Relaxed structures: Ca2HfPt4Ga3

One point defect at a time was put into Ca2HfPt4Ga3: Pt vacancy (site 1 of 3); Pt vacancy (site 2 of 3); C interstitial. The perfect cell has 30 atoms. Its lattice was held, and the atoms relaxed.

A neutral Pt vacancy (site 1 of 3) in Ca2HfPt4Ga3 (P-4m2), 30-atom cell, relaxed in r2SCAN:
{"group": "C222", "cell": {"a": 5.869, "b": 17.607, "c": 11.197}, "sites": [["Ca", "4k", 0.25, 0.25, 0.2646], ["Ca", "8l", 0.2399, 0.4152, 0.7348], ["Ga", "2a", 0, 0, 0], ["Ga", "4g", 0, 0.334, 0], ["Ga", "4k", 0.25, 0.25, 0.6288], ["Ga", "8l", 0.2355, 0.0805, 0.3792], ["Hf", "2b", 0, 0.5, 0], ["Hf", "4g", 0, 0.1657, 0], ["Pt", "2c", 0, 0.5, 0.5], ["Pt", "4h", 0, 0.1683, 0.5], ["Pt", "4h", 0, 0.3358, 0.5], ["Pt", "4k", 0.25, 0.25, 0.8527], ["Pt", "8l", 0.2467, 0.0821, 0.1523]]}

A neutral Pt vacancy (site 1 of 3) in Ca2HfPt4Ga3 (P-4m2), 30-atom cell, relaxed in PBEsol:
{"group": "C222", "cell": {"a": 5.814, "b": 17.443, "c": 11.21}, "sites": [["Ca", "4k", 0.25, 0.25, 0.2637], ["Ca", "8l", 0.238, 0.4148, 0.7367], ["Ga", "2a", 0, 0, 0], ["Ga", "4g", 0, 0.3341, 0], ["Ga", "4k", 0.25, 0.25, 0.6303], ["Ga", "8l", 0.2329, 0.0799, 0.3782], ["Hf", "2b", 0, 0.5, 0], ["Hf", "4g", 0, 0.1657, 0], ["Pt", "2c", 0, 0.5, 0.5], ["Pt", "4h", 0, 0.1688, 0.5], ["Pt", "4h", 0, 0.3361, 0.5], ["Pt", "4k", 0.25, 0.25, 0.8527], ["Pt", "8l", 0.246, 0.0819, 0.1525]]}

A neutral Pt vacancy (site 2 of 3) in Ca2HfPt4Ga3 (P-4m2), 30-atom cell, relaxed in r2SCAN:
{"group": "C222", "cell": {"a": 5.869, "b": 17.607, "c": 11.197}, "sites": [["Ca", "4k", 0.25, 0.25, 0.7349], ["Ca", "8l", 0.24, 0.416, 0.2661], ["Ga", "2b", 0, 0.5, 0], ["Ga", "4g", 0, 0.167, 0], ["Ga", "4k", 0.25, 0.25, 0.3706], ["Ga", "8l", 0.2323, 0.0796, 0.6191], ["Hf", "2a", 0, 0, 0], ["Hf", "4g", 0, 0.3351, 0], ["Pt", "2c", 0, 0.5, 0.5], ["Pt", "4h", 0, 0.1691, 0.5], ["Pt", "4h", 0, 0.3359, 0.5], ["Pt", "4k", 0.25, 0.25, 0.1463], ["Pt", "8l", 0.244, 0.0827, 0.8482]]}

A neutral Pt vacancy (site 2 of 3) in Ca2HfPt4Ga3 (P-4m2), 30-atom cell, relaxed in PBEsol:
{"group": "C222", "cell": {"a": 5.814, "b": 17.443, "c": 11.21}, "sites": [["Ca", "4k", 0.25, 0.25, 0.7356], ["Ca", "8l", 0.2378, 0.4158, 0.264], ["Ga", "2b", 0, 0.5, 0], ["Ga", "4g", 0, 0.167, 0], ["Ga", "4k", 0.25, 0.25, 0.369], ["Ga", "8l", 0.2286, 0.0787, 0.6199], ["Hf", "2a", 0, 0, 0], ["Hf", "4g", 0, 0.3353, 0], ["Pt", "2c", 0, 0.5, 0.5], ["Pt", "4h", 0, 0.1697, 0.5], ["Pt", "4h", 0, 0.3363, 0.5], ["Pt", "4k", 0.25, 0.25, 0.1463], ["Pt", "8l", 0.2433, 0.0827, 0.8476]]}

A neutral C interstitial in Ca2HfPt4Ga3 (P-4m2), 30-atom cell, relaxed in r2SCAN:
31
Lattice="4.15 4.15 0 8.2999 -4.15 0 0 0 -11.1974" pbc="T T T"
Hf 12.368 -0.07 -11.093
Hf 8.381 0.07 -11.093
C 8.3 -2.075 -11.041
Ga 6.235 -1.972 -10.839
Ga 2.065 1.972 -10.839
Pt 2.09 -0.352 -9.546
Pt 6.21 0.352 -9.546
Pt 10.375 0 -9.386
Ca 8.3 -2.075 -8.286
Ca 4.262 -2.027 -8.151
Ca 4.038 2.027 -8.151
Ga 2.062 -0.081 -7.071
Ga 6.238 0.081 -7.071
Ga 10.375 0 -6.954
Pt 6.196 -2.016 -5.64
Pt 4.15 0 -5.618
Pt 8.276 0.06 -5.6
Pt 2.104 2.016 -5.64
Pt 4.173 4.09 -5.6
Pt 6.225 2.075 -5.517
Ga 8.3 -2.075 -4.311
Ga 4.173 -2.034 -4.119
Ga 4.127 2.034 -4.119
Ca 10.375 0 -2.986
Ca 1.999 0.002 -2.928
Ca 6.301 -0.002 -2.928
Pt 8.3 -2.075 -1.925
Pt 4.28 -2.047 -1.653
Pt 4.02 2.047 -1.653
Ga 6.225 2.075 -0.293
Hf 4.15 0 -0.005

A neutral C interstitial in Ca2HfPt4Ga3 (P-4m2), 30-atom cell, relaxed in PBEsol:
31
Lattice="4.1114 4.1114 0 8.2227 -4.1114 0 0 0 -11.2097" pbc="T T T"
Hf 4.111 0 -11.195
Hf 12.244 -0.081 -11.119
Hf 8.312 0.081 -11.119
C 8.223 -2.056 -11.008
Ga 6.176 -1.933 -10.847
Ga 2.047 1.933 -10.847
Pt 2.06 -0.416 -9.567
Pt 6.163 0.416 -9.567
Pt 10.278 0 -9.396
Ca 8.223 -2.056 -8.313
Ca 4.242 -2.003 -8.157
Ca 3.981 2.003 -8.157
Ga 2.034 -0.089 -7.102
Ga 6.189 0.089 -7.102
Ga 10.278 0 -6.97
Pt 6.153 -1.992 -5.648
Pt 4.111 0 -5.637
Pt 8.201 0.051 -5.597
Pt 2.07 1.992 -5.648
Pt 4.133 4.06 -5.597
Pt 6.167 2.056 -5.524
Ga 8.223 -2.056 -4.264
Ga 4.144 -2.012 -4.121
Ga 4.079 2.012 -4.121
Ca 10.278 0 -2.983
Ca 1.976 -0.008 -2.929
Ca 6.247 0.008 -2.929
Pt 8.223 -2.056 -1.875
Pt 4.27 -2.009 -1.662
Pt 3.953 2.009 -1.662
Ga 6.167 2.056 -0.353
